Crystal record: AgRhAl4Cu4 (P4/m)

AgRhAl4Cu4 was derived from RhCu4 (I4/m) by making a 1 + 1 superlattice of Cu and Al (001) planes, then replacing 50% of the Rh by Ag in an ordered pattern.

Structure relaxed by PBEsol in the program VASP. Relaxed separately: the machine-learned potential PET-MAD-S 1.6, SCAN+rVV10 (VASP) and LDA (GPAW).

Computing times, on virtual CPUs of a shared AMD EPYC server
Method | k-points | One run
PBEsol (VASP) | 9×5×5 | not given
LDA (GPAW) | 9×5×5 | 1.9 min on 2 CPUs
r2SCAN (Quantum ESPRESSO) | 9×5×5 | not given
SCAN+rVV10 (VASP) | 9×5×5 | not given
HSE06 (VASP) | 10×6×6 | not given
PET-MAD-S 1.6 | n/a | under 1 s on 1 CPU
One run is the wall time to compute the 10-atom cell from scratch, at fixed geometry with those k-points, plus any analysis of its bands, orbitals and charges, which differs between methods. HSE06 (VASP) takes its exact exchange from every second k-point along each axis.

SCAN+rVV10 is the meta-GGA SCAN with nonlocal correlation for dispersion forces. The density of states is a broadened average over interpolated bands, and can be 20% or more from the value at the Fermi level itself.

{"space_group": "P4/m (No. 83)", "abc_angstrom": [6.601, 6.601, 3.009], "angles": [90, 90, 90], "sites": [["Al", "4j", 0.2033, 0.3855, 0], ["Cu", "4k", 0.3259, 0.1, 0.5], ["Ag", "1a", 0, 0, 0], ["Rh", "1d", 0.5, 0.5, 0.5]]}

At 0 K, PET-MAD-S 1.6 finds no imaginary vibration in a supercell of 20 atoms.

Method | Formation energy (eV/atom) | Volume per atom (Å³) | Bulk modulus (GPa) | Density of states within 0.4 eV of E_F (states/eV per atom)
PBEsol | −0.387 | 13.11 | n/a | 0.23
PET-MAD-S 1.6 | −0.389 | 13.17 | 132 | n/a
SCAN+rVV10 | −0.499 | 12.86 | n/a | 0.22
LDA | −0.397 | 12.76 | n/a | 0.23

It has no band gap in PBEsol. It has none in HSE06 either.